ZrMoCN (P31m)

This crystal was modelled from HfMoCN (P31m; itself made from TaN by substitution) by replacing Hf by Zr.

We optimised the atoms and lattice with plane-wave r2SCAN in our DFT code, keeping the symmetry. For comparison we relaxed it with PBEsol (our DFT code).

Computing times, on virtual CPUs of a shared AMD EPYC server
Method | k-points | One run
r2SCAN (our DFT code) | 7×7×5 | 56 s on 1 CPU
PBEsol (our DFT code) | 7×7×5 | 39 s on 1 CPU
r2SCAN+SOC (VASP) | 7×7×5 | not given
TASK (VASP) | 7×7×5 | not given
HSE06 (our DFT code) | 7×7×5 | 80 s on 6 CPUs
PBEsol+DMFT (w2dynamics) | 8×8×6 | not given
One run is the wall time to compute the 12-atom cell from scratch, at fixed geometry with those k-points, plus any analysis of its bands, orbitals and charges, which differs between methods. DMFT's k-points and times are for primitive cells, which can have fewer atoms, and one run covers its bands and all the iterations of its loop.

The formation energy's elemental references include diamond-cubic C. The resistivity is only the part that phonons cause in a perfect, ordered crystal, by the Boltzmann equation with harmonic phonons and no thermal expansion. In tests, half of 74 compounds measured 1.1 to 2 times r2SCAN's value, or 1.2 to 2.1 times PBEsol's, in part from their defects. A quarter measured more, carbides often several times as much, and a few about a third less than was computed. With a mean free path under about 3 nm a real metal's resistivity begins to saturate. That is left out, and may be why PBEsol puts titanium's and vanadium's about 25% high. Vanadium's is 60% high in r2SCAN, which makes its coupling too strong. The mean over directions is the inverse of the mean conductivity, and is near a polycrystal's value.

{"space_group": "P31m (No. 157)", "abc_angstrom": [5.323, 5.323, 5.941], "angles": [90, 90, 120], "sites": [["C", "3c", 0, 0.4204, 0.9794], ["N", "3c", 0, 0.3745, 0.5146], ["Mo", "1a", 0, 0, 0.4986], ["Mo", "2b", 0.3333, 0.6667, 0.7581], ["Zr", "1a", 0, 0, 0.9931], ["Zr", "2b", 0.3333, 0.6667, 0.2552]]}

Method | Formation energy (eV/atom) | Volume per atom (Å³) | Resistivity from phonons at 300 K (mean over directions), in μΩ cm | Bulk modulus (GPa)
r2SCAN | −0.623 | 12.15 | 142 | n/a
PBEsol | −0.600 | 11.87 | 132 | 255

It has no band gap in r2SCAN, and the states at the Fermi level are mainly Mo d and Zr d. It has none in HSE06 either. Dynamical mean-field theory (PBEsol+DMFT in w2dynamics; U = 3.7 eV and J = 0.53 eV on Mo d; a static U of 6 eV on N p) describes the paramagnet at 600 K. Such results depend on U and J, and some true Mott insulators stay metals. The paramagnet is a Fermi liquid. It has a mass enhancement of 1.1 and no large unscreened d moment.

At 0 K, r2SCAN finds no imaginary vibration in a supercell of 96 atoms.